Relaxed structures: ZnSnO3

Films of ZnSnO3 were cut with (0001) or (10-11) faces. Each has the bulk's composition, and bare surfaces. Indices refer to the conventional cell of the ordered crystal (R-3). The in-plane lattice was held at the bulk's, and all atoms relaxed.

The (10-11) surface of ZnSnO3 (R-3), 8.8 Å film, relaxed in PBE (VASP):
20
Lattice="5.6867 -0.0009 0 -2.5427 4.7394 0 0 0 21.3948" pbc="T T F"
O 2.656 2.55 6.312
Sn 1.27 3.642 7.095
O -0.644 4.113 7.209
Zn 4.042 2.382 7.733
O 4.662 0.469 8.144
O 1.082 2.537 8.841
Zn 1.334 0.521 8.902
O 3.736 3.286 9.593
Sn 1.814 4.016 10.094
O 2.769 0.504 10.398
O -0.227 0.86 10.997
Sn 3.871 2.086 11.301
O 1.95 2.816 11.802
Zn 1.208 0.843 12.493
O -1.083 3.566 12.554
O 3.566 0.894 13.251
Zn 1.644 3.72 13.661
O 0.643 1.99 14.185
Sn -1.271 2.461 14.3
O 3.03 3.552 15.082
